Relaxed structures: TaNbP2

The amount of Hf in strained TaNbP2 was varied, by putting it in place of one Nb atom in cells of 36 and 20 atoms. In each cell the atoms and the lattice normal to the strained plane relaxed.

Hf substituting for Nb in TaNbP2 (Imm2), under -2% of biaxial strain in the (001) plane ({001} on the underlying tetragonal axes), 11.1% Hf, relaxed in PBE (GPAW):
{"group": "Imm2", "cell": {"a": 9.795, "b": 9.839, "c": 11.736}, "sites": [["Hf", "2a", 0, 0, 0.9175], ["Nb", "4c", 0.1655, 0.5, 0.4176], ["Nb", "4d", 0, 0.3325, 0.9173], ["Nb", "8e", 0.1661, 0.1659, 0.4176], ["P", "2a", 0, 0, 0.3326], ["P", "2b", 0, 0.5, 0.583], ["P", "4c", 0.1666, 0.5, 0.8333], ["P", "4c", 0.1691, 0, 0.0842], ["P", "4d", 0, 0.1662, 0.5832], ["P", "4d", 0, 0.3327, 0.3328], ["P", "8e", 0.1661, 0.3329, 0.0825], ["P", "8e", 0.17, 0.1688, 0.8318], ["Ta", "2b", 0, 0.5, 0.1684], ["Ta", "4c", 0.1673, 0, 0.6676], ["Ta", "4d", 0, 0.167, 0.1687], ["Ta", "8e", 0.1665, 0.3336, 0.6686]]}

Hf substituting for Nb in TaNbP2 (Imm2), under -2% of biaxial strain in the (001) plane ({001} on the underlying tetragonal axes), 20% Hf, relaxed in PBE (GPAW):
20
Lattice="-6.5301 3.2796 0 -3.2651 -6.5592 0 4.8976 1.6398 5.895" pbc="T T T"
P -6.533 -3.276 0.99
P -3.289 -3.285 0.97
P -6.506 0.005 0.97
P -3.262 -0.004 0.99
P 0 0 0.996
Nb -4.899 -3.288 2.935
Hf -1.633 -3.28 2.927
Nb -4.896 0.009 2.935
Nb -1.639 -0.011 2.941
Nb 1.639 0.011 2.941
P 0.029 -4.942 3.949
P -3.294 -1.618 3.949
P -3.265 1.64 3.938
P 0.027 -1.618 3.952
P -0.027 1.618 3.952
Ta -0.005 -3.286 5.875
Ta -3.267 -0.003 5.87
Ta 0 0 5.869
Ta 3.267 0.003 5.87
Ta 0.005 3.286 5.875
